Relaxed structures: Cu2HfP2

Films of Cu2HfP2 with (0001) faces were cut to different thicknesses. Each has the bulk's composition, and bare surfaces. Indices refer to the conventional cell of the ordered crystal (P-3m1). The in-plane lattice was held at the bulk's, and all atoms relaxed.

Cu2HfP2 (P-3m1), relaxed in PBEsol (VASP):
{"group": "P-3m1", "cell": {"a": 3.759, "c": 6.068}, "sites": [["Cu", "2d", "1/3", "2/3", 0.6385], ["Hf", "1a", 0, 0, 0], ["P", "2d", "1/3", "2/3", 0.2479]]}

The (0001) surface of Cu2HfP2 (P-3m1), 6.1 Å film, relaxed in PBEsol (VASP):
5
Lattice="3.7587 0 0 -1.8794 3.2551 0 0 0 17.386" pbc="T T F"
Cu 1.879 1.085 6.826
P 0 2.17 7.119
Hf 0 0 8.693
P 1.879 1.085 10.267
Cu 0 2.17 10.56

The (0001) surface of Cu2HfP2 (P-3m1), 12.1 Å film, relaxed in PBEsol (VASP):
10
Lattice="3.7587 0 0 -1.8794 3.2551 0 0 0 23.4525" pbc="T T F"
Cu 1.879 1.085 6.86
P 0 2.17 7.102
Hf 0 0 8.701
P 1.879 1.085 10.194
Cu 0 2.17 10.888
Cu 1.879 1.085 12.564
P 0 2.17 13.259
Hf 0 0 14.751
P 1.879 1.085 16.35
Cu 0 2.17 16.593

The (0001) surface of Cu2HfP2 (P-3m1), 18.2 Å film, relaxed in PBEsol (VASP):
15
Lattice="3.7587 0 0 -1.8794 3.2551 0 0 0 29.519" pbc="T T F"
Cu 1.879 1.085 6.859
P 0 2.17 7.098
Hf 0 0 8.697
P 1.879 1.085 10.192
Cu 0 2.17 10.88
Cu 1.879 1.085 12.565
P 0 2.17 13.253
Hf 0 0 14.76
P 1.879 1.085 16.266
Cu 0 2.17 16.954
Cu 1.879 1.085 18.639
P 0 2.17 19.327
Hf 0 0 20.822
P 1.879 1.085 22.421
Cu 0 2.17 22.66
